Relaxed structures: InGa2AlO6

Films of InGa2AlO6 with (001) faces were cut to different thicknesses. Each has the bulk's composition, and bare surfaces. Indices refer to the conventional cell of the ordered crystal (C2/c). The in-plane lattice was held at the bulk's, and all atoms relaxed.

The (001) surface of InGa2AlO6 (C2/c), 5.2 Å film, relaxed in HSE06:
20
Lattice="6.5184 -0.0095 0 -0.3102 6.511 0 0 0 17.41" pbc="T T F"
O 5.397 4.06 6.155
O 1.634 6.326 6.764
O 2.832 2.86 7.014
O 6.323 1.314 7.07
Ga 4.927 2.688 7.183
In 6.003 5.661 7.195
Al 1.634 1.49 7.365
Ga 2.466 4.769 7.492
O 4.005 5.487 8.257
O 0.858 4.455 8.398
O 4.812 2.561 9.012
O 1.665 1.529 9.153
Ga 3.203 2.247 9.918
Al 4.035 5.526 10.045
In 6.185 1.346 10.215
Ga 0.742 4.328 10.227
O 5.864 5.693 10.34
O 2.837 4.156 10.396
O 4.036 0.69 10.646
O 0.272 2.956 11.255

The (001) surface of InGa2AlO6 (C2/c), 5.2 Å film, relaxed in PBEsol:
20
Lattice="6.5158 0 0 -0.3005 6.5089 0 0 0 17.41" pbc="T T F"
O 5.365 4.077 6.129
O 1.612 6.311 6.761
O 2.85 2.844 7.021
O 6.311 1.334 7.103
Ga 4.926 2.714 7.201
In 5.993 5.661 7.209
Al 1.632 1.487 7.38
Ga 2.466 4.754 7.486
O 3.993 5.521 8.236
O 0.846 4.371 8.362
O 4.831 2.652 9.048
O 1.684 1.502 9.174
Ga 3.212 2.268 9.924
Al 4.045 5.536 10.03
In 6.2 1.361 10.201
Ga 0.751 4.308 10.209
O 5.882 5.689 10.307
O 2.827 4.179 10.389
O 4.065 0.712 10.649
O 0.313 2.946 11.281

The (001) surface of InGa2AlO6 (C2/c), 5.2 Å film, relaxed in r2SCAN:
20
Lattice="6.5138 -0.0037 0 -0.3041 6.5067 0 0 0 17.41" pbc="T T F"
O 5.382 4.062 6.149
O 1.627 6.318 6.763
O 2.838 2.851 7.012
O 6.314 1.327 7.1
Ga 4.918 2.695 7.191
In 5.993 5.657 7.214
Al 1.635 1.489 7.371
Ga 2.466 4.761 7.481
O 3.992 5.501 8.25
O 0.861 4.409 8.382
O 4.811 2.608 9.028
O 1.679 1.515 9.16
Ga 3.206 2.256 9.929
Al 4.036 5.528 10.04
In 6.192 1.356 10.196
Ga 0.754 4.322 10.219
O 5.871 5.686 10.31
O 2.834 4.166 10.398
O 4.044 0.699 10.647
O 0.29 2.955 11.261

The (001) surface of InGa2AlO6 (C2/c), 7.8 Å film, relaxed in HSE06:
30
Lattice="6.5184 -0.0095 0 -0.3102 6.511 0 0 0 20.0149" pbc="T T F"
O 4.389 4.431 6.56
O 3.264 1.838 6.76
O 1.155 6.36 6.899
Ga 2.573 5.161 7.309
In 5.604 5.98 7.3
Al 1.726 1.672 7.548
Ga 4.581 2.776 7.512
O 6.211 1.639 7.706
O 1.564 3.715 7.975
O 3.729 5.975 8.458
O 2.035 1.286 9.27
O 4.184 3.31 9.328
O 6.122 5.456 9.324
Ga 0.969 4.239 9.692
In 0.14 0.956 10.007
Al 4.136 5.141 10.007
Ga 3.381 1.935 10.323
O 4.669 0.628 10.691
O 0.382 2.864 10.745
O 2.305 5.104 10.687
O 4.988 4.772 11.556
O 2.83 2.506 12.04
O 0.853 0.541 12.308
Al 0.782 2.573 12.467
Ga 1.753 5.476 12.503
In 5.217 0.135 12.715
Ga 4.228 3.58 12.706
O 5.491 2.219 13.115
O 0.877 4.118 13.255
O 3.416 5.361 13.455

The (001) surface of InGa2AlO6 (C2/c), 7.8 Å film, relaxed in PBEsol:
30
Lattice="6.5158 0 0 -0.3005 6.5089 0 0 0 20.0149" pbc="T T F"
O 4.377 4.43 6.536
O 3.278 1.829 6.743
O 1.162 6.371 6.885
Ga 2.582 5.166 7.298
In 5.605 5.988 7.288
Al 1.727 1.688 7.543
Ga 4.581 2.78 7.518
O 6.217 1.656 7.711
O 1.564 3.705 7.955
O 3.731 6.004 8.452
O 2.044 1.276 9.269
O 4.186 3.323 9.336
O 6.112 5.451 9.324
Ga 0.981 4.233 9.683
In 0.14 0.954 10.007
Al 4.152 5.156 10.007
Ga 3.377 1.946 10.332
O 4.657 0.619 10.691
O 0.373 2.871 10.746
O 2.319 5.105 10.679
O 5.019 4.775 11.563
O 2.822 2.504 12.059
O 0.861 0.548 12.304
Al 0.8 2.574 12.472
Ga 1.759 5.475 12.497
In 5.216 0.137 12.727
Ga 4.234 3.588 12.717
O 5.503 2.226 13.13
O 0.868 4.129 13.272
O 3.416 5.348 13.479

The (001) surface of InGa2AlO6 (C2/c), 7.8 Å film, relaxed in r2SCAN:
30
Lattice="6.5138 -0.0037 0 -0.3041 6.5067 0 0 0 20.0149" pbc="T T F"
O 4.38 4.422 6.551
O 3.281 1.824 6.765
O 1.161 6.363 6.898
Ga 2.576 5.16 7.302
In 5.597 5.986 7.289
Al 1.732 1.679 7.549
Ga 4.587 2.776 7.521
O 6.214 1.651 7.716
O 1.568 3.705 7.965
O 3.726 5.981 8.456
O 2.042 1.282 9.272
O 4.184 3.314 9.335
O 6.114 5.45 9.32
Ga 0.972 4.236 9.684
In 0.14 0.955 10.007
Al 4.141 5.145 10.007
Ga 3.379 1.937 10.33
O 4.659 0.623 10.694
O 0.38 2.869 10.743
O 2.31 5.103 10.68
O 4.996 4.768 11.559
O 2.822 2.508 12.05
O 0.86 0.548 12.298
Al 0.79 2.578 12.466
Ga 1.754 5.481 12.494
In 5.218 0.131 12.725
Ga 4.229 3.582 12.713
O 5.496 2.224 13.117
O 0.864 4.132 13.25
O 3.408 5.35 13.464
